Relaxed structures: NiRe2O8

One point defect at a time was put into NiRe2O8: O vacancy (1-fold site); Re vacancy; Ni-on-Re antisite. The perfect cell has 33 atoms. Its lattice was held, and the atoms relaxed.

A neutral O vacancy (1-fold site) in NiRe2O8 (P-3m1), 33-atom cell, spin-polarized, relaxed in r2SCAN+rVV10:
{"group": "R3", "cell": {"a": 9.774, "c": 17.938}, "sites": [["Ni", "9b", 0.003, 0.3339, 0.9994], ["O", "3a", 0, 0, 0.1409], ["O", "3a", 0, 0, 0.8085], ["O", "9b", 0.0019, 0.4997, 0.0642], ["O", "9b", 0.0041, 0.6622, 0.5243], ["O", "9b", 0.0071, 0.1702, 0.9361], ["O", "9b", 0.1603, 0.4913, 0.2664], ["O", "9b", 0.1664, 0.8322, 0.7274], ["O", "9b", 0.1673, 0.3369, 0.0671], ["O", "9b", 0.168, 0.0031, 0.2689], ["Re", "3a", 0, 0, 0.2365], ["Re", "3a", 0, 0, 0.5866], ["Re", "3a", 0, 0, 0.9041], ["Re", "9b", 0.0003, 0.6683, 0.7623]]}

A neutral O vacancy (1-fold site) in NiRe2O8 (P-3m1), 33-atom cell, spin-polarized, relaxed in rVV10:
{"group": "R3", "cell": {"a": 9.893, "c": 18.115}, "sites": [["Ni", "9b", 0.0028, 0.3338, 0.9993], ["O", "3a", 0, 0, 0.1405], ["O", "3a", 0, 0, 0.808], ["O", "9b", 0.0019, 0.4992, 0.0641], ["O", "9b", 0.0035, 0.6748, 0.8582], ["O", "9b", 0.0075, 0.1709, 0.9359], ["O", "9b", 0.1599, 0.4914, 0.2662], ["O", "9b", 0.1668, 0.3373, 0.0675], ["O", "9b", 0.1668, 0.8322, 0.7276], ["O", "9b", 0.1679, 0.4981, 0.9354], ["Re", "3a", 0, 0, 0.2365], ["Re", "3a", 0, 0, 0.5864], ["Re", "3a", 0, 0, 0.904], ["Re", "9b", 0, 0.668, 0.7624]]}

A neutral Re vacancy in NiRe2O8 (P-3m1), 33-atom cell, spin-polarized, relaxed in r2SCAN+rVV10:
{"group": "R3", "cell": {"a": 9.774, "c": 17.938}, "sites": [["Ni", "9b", 0.0147, 0.3445, 0.3269], ["O", "3a", 0, 0, 0.1379], ["O", "3a", 0, 0, 0.6028], ["O", "3a", 0, 0, 0.8051], ["O", "9b", 0.0109, 0.5039, 0.7197], ["O", "9b", 0.0117, 0.1735, 0.2649], ["O", "9b", 0.0182, 0.5127, 0.3862], ["O", "9b", 0.0216, 0.5081, 0.0671], ["O", "9b", 0.0225, 0.671, 0.8498], ["O", "9b", 0.1604, 0.0736, 0.6167], ["O", "9b", 0.1756, 0.4876, 0.5967], ["Re", "3a", 0, 0, 0.2333], ["Re", "3a", 0, 0, 0.9003], ["Re", "9b", 0.0022, 0.6644, 0.7552]]}

A neutral Re vacancy in NiRe2O8 (P-3m1), 33-atom cell, spin-polarized, relaxed in rVV10:
{"group": "R3", "cell": {"a": 9.893, "c": 18.115}, "sites": [["Ni", "9b", 0.019, 0.349, 0.3261], ["O", "3a", 0, 0, 0.1376], ["O", "3a", 0, 0, 0.5998], ["O", "3a", 0, 0, 0.8053], ["O", "9b", 0.0004, 0.6874, 0.1836], ["O", "9b", 0.01, 0.1734, 0.2647], ["O", "9b", 0.0134, 0.5038, 0.7187], ["O", "9b", 0.0211, 0.5147, 0.3871], ["O", "9b", 0.0258, 0.5101, 0.0674], ["O", "9b", 0.1649, 0.0737, 0.6176], ["O", "9b", 0.1778, 0.4849, 0.5969], ["Re", "3a", 0, 0, 0.2335], ["Re", "3a", 0, 0, 0.9008], ["Re", "9b", 0.0015, 0.6623, 0.7552]]}

A neutral Ni-on-Re antisite in NiRe2O8 (P-3m1), 33-atom cell, spin-polarized, relaxed in r2SCAN+rVV10:
{"group": "R3", "cell": {"a": 9.774, "c": 17.938}, "sites": [["Ni", "3a", 0, 0, 0.5818], ["Ni", "9b", 0.0154, 0.3464, 0.3298], ["O", "3a", 0, 0, 0.1414], ["O", "3a", 0, 0, 0.491], ["O", "3a", 0, 0, 0.8094], ["O", "9b", 0.0004, 0.6846, 0.1872], ["O", "9b", 0.0108, 0.5019, 0.7233], ["O", "9b", 0.017, 0.5149, 0.3908], ["O", "9b", 0.0218, 0.507, 0.0703], ["O", "9b", 0.1665, 0.4987, 0.9353], ["O", "9b", 0.1762, 0.4876, 0.6011], ["O", "9b", 0.1842, 0.0531, 0.6147], ["Re", "3a", 0, 0, 0.2368], ["Re", "3a", 0, 0, 0.9045], ["Re", "9b", 0.0062, 0.6716, 0.0925]]}

A neutral Ni-on-Re antisite in NiRe2O8 (P-3m1), 33-atom cell, spin-polarized, relaxed in rVV10:
{"group": "R3", "cell": {"a": 9.893, "c": 18.115}, "sites": [["Ni", "3a", 0, 0, 0.5811], ["Ni", "9b", 0.0175, 0.3484, 0.3294], ["O", "3a", 0, 0, 0.1413], ["O", "3a", 0, 0, 0.4895], ["O", "3a", 0, 0, 0.8095], ["O", "9b", 0.0009, 0.6845, 0.1876], ["O", "9b", 0.0142, 0.5046, 0.723], ["O", "9b", 0.0222, 0.5167, 0.3912], ["O", "9b", 0.0247, 0.5073, 0.0707], ["O", "9b", 0.1677, 0.4963, 0.9353], ["O", "9b", 0.1781, 0.4855, 0.6014], ["O", "9b", 0.1865, 0.0543, 0.6143], ["Re", "3a", 0, 0, 0.2371], ["Re", "3a", 0, 0, 0.905], ["Re", "9b", 0.0056, 0.6707, 0.0925]]}
